Relaxed structures: Ag4Al3

One point defect at a time was put into Ag4Al3: Ag vacancy (site 3 of 4); Ag vacancy (site 4 of 4); B interstitial. The perfect cell has 28 atoms. Its lattice was held, and the atoms relaxed.

Ag4Al3 (P1), relaxed in r2SCAN:
28
Lattice="-4.5433 -5.9885 -0.1219 2.8178 -2.7154 6.4318 -4.4398 3.5038 6.4053" pbc="T T T"
Al -3.084 -3.826 0.785
Al -1.579 -1.625 1.754
Ag -4.612 -5.369 2.591
Al -6.058 -3.201 3.538
Al -3.108 -3.259 3.575
Al -0.158 -3.317 3.612
Ag -3.196 -7.2 4.364
Ag -1.602 -1.154 4.449
Ag -4.553 -1.096 4.412
Ag -4.641 -4.888 5.399
Ag -1.691 -4.945 5.436
Ag -3.048 1.158 5.483
Ag -6.084 -2.569 6.325
Ag -0.183 -2.684 6.399
Ag 2.767 -2.742 6.436
Ag -3.134 -2.627 6.362
Al -3.217 -6.484 7.18
Al -4.574 -0.38 7.227
Al -1.624 -0.438 7.265
Al -1.712 -4.283 8.149
Al -4.662 -4.225 8.111
Al -3.069 1.821 8.196
Ag -6.102 -1.922 9.033
Ag -3.152 -1.98 9.07
Ag -0.201 -2.038 9.107
Al -1.647 0.13 10.054
Ag -4.685 -3.754 10.807
Ag -3.181 -1.499 11.878

Ag4Al3 (P1), relaxed in PBEsol:
28
Lattice="-4.5565 -5.9049 -0.1166 2.8288 -2.6845 6.3899 -4.4549 3.4519 6.3576" pbc="T T T"
Al -3.094 -3.797 0.781
Al -1.583 -1.57 1.731
Ag -4.627 -5.293 2.58
Al -6.077 -3.168 3.537
Al -0.157 -3.284 3.612
Al -3.117 -3.226 3.574
Ag -3.203 -7.097 4.331
Ag -4.567 -1.076 4.373
Ag -1.607 -1.134 4.411
Ag -1.694 -4.893 5.416
Ag -4.654 -4.835 5.378
Ag -3.058 1.128 5.458
Ag -0.182 -2.651 6.341
Ag -3.142 -2.593 6.303
Ag -6.102 -2.535 6.266
Ag 2.778 -2.709 6.378
Al -3.225 -6.424 7.134
Al -1.629 -0.461 7.213
Al -4.589 -0.403 7.176
Al -4.674 -4.139 8.046
Al -1.714 -4.197 8.083
Al -3.078 1.824 8.126
Ag -3.161 -1.957 9.012
Ag -0.201 -2.015 9.05
Ag -6.121 -1.899 8.975
Al -1.652 0.11 10.006
Ag -4.698 -3.703 10.726
Ag -3.189 -1.499 11.811

A neutral Ag vacancy (site 3 of 4) in Ag4Al3 (P1), 28-atom cell, relaxed in r2SCAN:
27
Lattice="-4.5433 -5.9885 -0.1219 2.8178 -2.7154 6.4318 -4.4398 3.5038 6.4053" pbc="T T T"
Al -3.09 -3.83 0.769
Al -1.587 -1.614 1.767
Ag -4.625 -5.317 2.62
Al -3.124 -3.256 3.569
Al -0.139 -3.292 3.606
Al -6.059 -3.24 3.585
Ag -3.206 -7.143 4.378
Ag -4.568 -1.125 4.411
Ag -1.581 -1.122 4.476
Ag -1.692 -4.924 5.418
Ag -3.04 1.129 5.507
Ag -3.17 -2.687 6.331
Ag -6.062 -2.647 6.322
Ag -0.178 -2.652 6.397
Ag 2.776 -2.741 6.445
Al -3.247 -6.442 7.125
Al -4.583 -0.405 7.219
Al -1.574 -0.417 7.235
Al -4.653 -4.267 8.115
Al -1.727 -4.271 8.114
Al -3.055 1.828 8.207
Ag -3.139 -1.969 9.048
Ag -6.12 -1.907 9.027
Ag -0.194 -2.058 9.135
Al -1.648 0.119 10.085
Ag -4.686 -3.752 10.797
Ag -3.18 -1.493 11.881

A neutral Ag vacancy (site 3 of 4) in Ag4Al3 (P1), 28-atom cell, relaxed in PBEsol:
27
Lattice="-4.5565 -5.9049 -0.1166 2.8288 -2.6845 6.3899 -4.4549 3.4519 6.3576" pbc="T T T"
Al -3.096 -3.809 0.768
Al -1.59 -1.56 1.744
Ag -4.643 -5.244 2.599
Al -0.137 -3.259 3.609
Al -6.076 -3.22 3.597
Al -3.136 -3.234 3.582
Ag -3.215 -7.033 4.343
Ag -4.586 -1.109 4.373
Ag -1.584 -1.1 4.438
Ag -1.68 -4.872 5.403
Ag -3.066 1.098 5.481
Ag -6.082 -2.615 6.269
Ag -3.176 -2.649 6.275
Ag -0.172 -2.618 6.336
Ag 2.78 -2.704 6.381
Al -3.257 -6.375 7.074
Al -4.598 -0.436 7.169
Al -1.581 -0.437 7.178
Al -4.665 -4.177 8.039
Al -1.721 -4.183 8.054
Al -3.074 1.839 8.134
Ag -6.133 -1.883 8.975
Ag -3.143 -1.946 8.994
Ag -0.196 -2.035 9.076
Al -1.654 0.104 10.032
Ag -4.695 -3.708 10.71
Ag -3.189 -1.497 11.816

A neutral Ag vacancy (site 4 of 4) in Ag4Al3 (P1), 28-atom cell, relaxed in r2SCAN:
27
Lattice="-4.5433 -5.9885 -0.1219 2.8178 -2.7154 6.4318 -4.4398 3.5038 6.4053" pbc="T T T"
Al -3.089 -3.829 0.769
Al -1.562 -1.611 1.748
Ag -4.579 -5.433 2.604
Al -6.051 -3.217 3.547
Al -3.109 -3.302 3.589
Al -0.113 -3.271 3.624
Ag -1.602 -1.169 4.43
Ag -4.551 -1.101 4.421
Ag -1.709 -4.988 5.442
Ag -4.627 -4.948 5.403
Ag -3.052 1.165 5.505
Ag -6.094 -2.584 6.325
Ag -3.126 -2.669 6.355
Ag 2.728 -2.663 6.379
Ag -0.143 -2.629 6.351
Al -3.226 -6.469 7.211
Al -1.619 -0.468 7.237
Al -4.569 -0.399 7.204
Al -4.701 -4.218 8.135
Al -1.694 -4.286 8.17
Al -3.066 1.82 8.247
Ag -6.103 -1.917 9.043
Ag -3.153 -1.991 9.054
Ag -0.214 -2.024 9.112
Al -1.702 0.192 10.068
Ag -4.689 -3.737 10.804
Ag -3.18 -1.456 11.866

A neutral Ag vacancy (site 4 of 4) in Ag4Al3 (P1), 28-atom cell, relaxed in PBEsol:
27
Lattice="-4.5565 -5.9049 -0.1166 2.8288 -2.6845 6.3899 -4.4549 3.4519 6.3576" pbc="T T T"
Al -3.092 -3.804 0.769
Al -1.572 -1.542 1.715
Ag -4.588 -5.358 2.603
Al -3.122 -3.274 3.596
Al -6.064 -3.194 3.55
Al -0.115 -3.222 3.617
Ag -4.567 -1.082 4.38
Ag -1.627 -1.149 4.389
Ag -4.637 -4.912 5.389
Ag -1.711 -4.944 5.423
Ag -3.068 1.137 5.479
Ag -6.107 -2.557 6.267
Ag -3.138 -2.643 6.299
Ag -0.144 -2.591 6.286
Ag 2.743 -2.629 6.324
Al -4.589 -0.421 7.15
Al -3.228 -6.42 7.168
Al -1.631 -0.492 7.185
Al -1.691 -4.199 8.097
Al -4.707 -4.136 8.065
Al -3.075 1.83 8.175
Ag -3.163 -1.961 8.997
Ag -6.118 -1.892 8.989
Ag -0.224 -1.994 9.055
Al -1.709 0.19 10.015
Ag -4.684 -3.69 10.723
Ag -3.189 -1.451 11.794

A neutral B interstitial in Ag4Al3 (P1), 28-atom cell, relaxed in r2SCAN:
29
Lattice="-4.5433 -5.9885 -0.1219 2.8178 -2.7154 6.4318 -4.4398 3.5038 6.4053" pbc="T T T"
Al -3.033 -3.795 0.745
Al -1.459 -1.555 1.781
B -4.54 -3.295 2.21
Ag -4.506 -5.54 2.681
Al -0.115 -3.299 3.63
Al -6.064 -3.275 3.717
Al -3.007 -3.262 3.683
Ag -3.096 -7.22 4.448
Ag -1.564 -1.16 4.505
Ag -4.535 -1.045 4.494
Ag -1.645 -4.882 5.371
Ag -4.573 -4.927 5.535
Ag -2.961 1.101 5.579
Ag -0.09 -2.677 6.44
Ag -6.05 -2.552 6.368
Ag -3.145 -2.597 6.378
Ag -4.396 3.434 6.432
Al -3.2 -6.514 7.191
Al -4.56 -0.359 7.308
Al -1.552 -0.483 7.361
Al -1.673 -4.016 8.084
Al -4.683 -4.194 8.166
Al -3.008 1.804 8.245
Ag -3.137 -1.985 9.12
Ag -6.023 -1.937 9.051
Ag -0.18 -2.066 9.197
Al -1.58 0.099 10.093
Ag -4.626 -3.769 10.848
Ag -3.158 -1.475 11.913

A neutral B interstitial in Ag4Al3 (P1), 28-atom cell, relaxed in PBEsol:
29
Lattice="-4.5565 -5.9049 -0.1166 2.8288 -2.6845 6.3899 -4.4549 3.4519 6.3576" pbc="T T T"
Al -3.044 -3.773 0.744
Al -1.47 -1.51 1.762
B -4.55 -3.224 2.208
Ag -4.52 -5.445 2.666
Al -0.11 -3.263 3.629
Al -6.085 -3.245 3.712
Al -3.013 -3.235 3.684
Ag -3.1 -7.112 4.412
Ag -4.555 -1.043 4.438
Ag -1.565 -1.144 4.467
Ag -1.646 -4.825 5.357
Ag -4.586 -4.877 5.511
Ag -2.976 1.064 5.548
Ag -3.163 -2.556 6.324
Ag -6.072 -2.525 6.314
Ag -0.078 -2.643 6.379
Ag -4.41 3.378 6.369
Al -3.196 -6.451 7.145
Al -4.578 -0.382 7.249
Al -1.557 -0.503 7.305
Al -1.679 -3.925 8.012
Al -4.684 -4.114 8.103
Al -3.015 1.798 8.179
Ag -6.047 -1.912 8.996
Ag -3.152 -1.955 9.064
Ag -0.173 -2.038 9.135
Al -1.588 0.082 10.045
Ag -4.641 -3.719 10.769
Ag -3.168 -1.484 11.848
